Crystal record: RbLi2YCl6 (R-3)

The starting structure is a calculated one from the Alexandria database (agm004958137).

The geometry is from HSE06 (our DFT code, 420 eV cutoff) under symmetry constraints. Single-point runs followed with SCAN (GPAW). Values from r2SCAN (our DFT code) and the machine-learned potential PET-OMAD-S follow a separate relaxation.

Computing times, on virtual CPUs of a shared AMD EPYC server
Method | k-points | One run
HSE06 (our DFT code) | 5×5×5 | 40 s on 4 CPUs
r2SCAN (our DFT code) | 5×5×5 | 51 s on 1 CPU
SCAN (GPAW) | 5×5×5 | not given
TASK (VASP) | 5×5×5 | not given
TPSSh (VASP) | 3×3×3 | not given
HSE06+BSE (VASP) | 4×4×4 | not given
PET-OMAD-S | n/a | under 1 s on 1 CPU
One run is the wall time to compute the 10-atom cell from scratch, at fixed geometry with those k-points, plus any analysis of its bands, orbitals and charges, which differs between methods. The time of a method with +BSE in its name includes its semilocal bands and screening, but not the run whose gap it borrows.

data_RbLi2YCl6
_symmetry_space_group_name_H-M 'R-3'
_symmetry_Int_Tables_number 148
_cell_length_a 6.595
_cell_length_b 6.595
_cell_length_c 23.616
_cell_angle_alpha 90
_cell_angle_beta 90
_cell_angle_gamma 120
loop_
_atom_site_label
_atom_site_fract_x
_atom_site_fract_y
_atom_site_fract_z
Li1 0 0 0.1729
Cl1 0.3338 0.0032 0.227
Rb1 0 0 0
Y1 0 0 0.5

Rb has 6 Cl at 3.33 Å; Li has 6 Cl at 2.54 to 2.69 Å; Y has 6 Cl at 2.64 Å.

At 0 K, HSE06 finds no imaginary vibration at the zone centre.

Property | Method and value
Band gap (eV) | HSE06 gives 6.75, r2SCAN gives 5.81, SCAN gives 5.84
Formation energy (eV/atom) | HSE06 gives −2.231, r2SCAN gives −2.357, PET-OMAD-S gives −2.107
Volume per atom (Å³) | HSE06 gives 29.65, r2SCAN gives 29.33, PET-OMAD-S gives 28.33
Bulk modulus (GPa) | PET-OMAD-S gives 16
Shear modulus (GPa) | PET-OMAD-S gives 8
Debye temperature from elasticity (K) | PET-OMAD-S gives 200
Highest TO phonon at Γ (cm⁻¹) | HSE06 gives 314, r2SCAN gives 320, PET-OMAD-S gives 316

In HSE06 the gap is indirect. TASK in the program GPAW has no result, as it didn't converge within the allowed steps. Excitons were added by the Bethe-Salpeter equation (HSE06+BSE, in VASP), on PBEsol bands moved rigidly to the gap of HSE06. In tests, such excitons' binding energies lay up to 35% above those of published calculations. The ions are held still. In a polar crystal their screening weakens the real binding, at times severalfold if it is well under 1 eV. The equation's k-mesh and limited bands can put its refractive index 5% off, or 10% near the absorption edge. HSE06's gap is often 1 to 3 eV too narrow in a wide-gap crystal, and about 1 eV in a thin film, which puts the excitons too low by as much, and an index up to 15% too high. In HSE06+BSE, the lowest direct exciton's binding energy is 2.03 eV, the lowest bright exciton's energy is 5.06 eV and the mean refractive index at 589 nm is 1.73. The binding energy counts from the smallest direct gap, and that exciton is dark or weak.